Relaxed structures: In3AlAs4

Biaxial strain was applied to In3AlAs4 in the (001) plane. Positive strain is tensile. Indices refer to the conventional cell of the ordered crystal (Cm). On the cubic axes of the simpler crystal in which Al and In aren't told apart, (001) is of the type {311}. The atoms and the rest of the lattice relaxed, so that the only stress is the imposed one.

In3AlAs4 (Cm), relaxed in PBE (CP2K):
{"group": "Cm", "cell": {"a": 14.279, "b": 4.304, "c": 7.461, "beta": 99.96}, "sites": [["Al", "2a", 0.1879, 0, 0.0615], ["As", "2a", 0.0109, 0, 0.0049], ["As", "2a", 0.2432, 0.5, 0.2311], ["As", "2a", 0.2488, 0, 0.7653], ["As", "2a", 0.4975, 0, 0.4995], ["In", "2a", 0.1878, 0.5, 0.5617], ["In", "2a", 0.4344, 0.5, 0.307], ["In", "2a", 0.4396, 0, 0.8191]]}

In3AlAs4 (Cm), -0.5% biaxial strain in the (001) plane, relaxed in PBEsol (GPAW):
{"group": "Cm", "cell": {"a": 13.932, "b": 4.207, "c": 7.341, "beta": 99.76}, "sites": [["Al", "2a", 0.1883, 0, 0.0626], ["As", "2a", 0.0097, 0, 0.0039], ["As", "2a", 0.2436, 0.5, 0.2336], ["As", "2a", 0.2486, 0, 0.7642], ["As", "2a", 0.4975, 0, 0.4992], ["In", "2a", 0.188, 0.5, 0.5619], ["In", "2a", 0.4349, 0.5, 0.3067], ["In", "2a", 0.4395, 0, 0.8178]]}

In3AlAs4 (Cm), -1% biaxial strain in the (001) plane, relaxed in PBEsol (GPAW):
{"group": "Cm", "cell": {"a": 13.862, "b": 4.186, "c": 7.369, "beta": 99.49}, "sites": [["Al", "2a", 0.1885, 0, 0.0626], ["As", "2a", 0.0096, 0, 0.004], ["As", "2a", 0.2435, 0.5, 0.2339], ["As", "2a", 0.2484, 0, 0.7644], ["As", "2a", 0.4973, 0, 0.4995], ["In", "2a", 0.1882, 0.5, 0.5617], ["In", "2a", 0.4351, 0.5, 0.3065], ["In", "2a", 0.4395, 0, 0.8175]]}

In3AlAs4 (Cm), -1.5% biaxial strain in the (001) plane, relaxed in PBEsol (GPAW):
{"group": "Cm", "cell": {"a": 13.792, "b": 4.165, "c": 7.398, "beta": 99.22}, "sites": [["Al", "2a", 0.1887, 0, 0.0625], ["As", "2a", 0.0095, 0, 0.0041], ["As", "2a", 0.2433, 0.5, 0.2342], ["As", "2a", 0.2481, 0, 0.7645], ["As", "2a", 0.4971, 0, 0.4998], ["In", "2a", 0.1884, 0.5, 0.5615], ["In", "2a", 0.4353, 0.5, 0.3063], ["In", "2a", 0.4396, 0, 0.8172]]}

In3AlAs4 (Cm), -1.5% biaxial strain in the (001) plane, relaxed in PBE (CP2K):
{"group": "Cm", "cell": {"a": 14.066, "b": 4.24, "c": 7.54, "beta": 99.22}, "sites": [["Al", "2a", 0.1884, 0, 0.0621], ["As", "2a", 0.0106, 0, 0.0046], ["As", "2a", 0.2428, 0.5, 0.2324], ["As", "2a", 0.2482, 0, 0.7664], ["As", "2a", 0.497, 0, 0.4997], ["In", "2a", 0.1882, 0.5, 0.5618], ["In", "2a", 0.4349, 0.5, 0.3056], ["In", "2a", 0.4398, 0, 0.8175]]}

In3AlAs4 (Cm), -1.5% biaxial strain in the (001) plane, other dimensions held, relaxed in PBEsol (GPAW):
{"group": "Cm", "cell": {"a": 13.792, "b": 4.165, "c": 7.311, "beta": 99.9}, "sites": [["Al", "2a", 0.1886, 0, 0.0627], ["As", "2a", 0.0098, 0, 0.0042], ["As", "2a", 0.2433, 0.5, 0.2338], ["As", "2a", 0.2483, 0, 0.7647], ["As", "2a", 0.4973, 0, 0.4996], ["In", "2a", 0.1883, 0.5, 0.5615], ["In", "2a", 0.435, 0.5, 0.3061], ["In", "2a", 0.4395, 0, 0.8174]]}
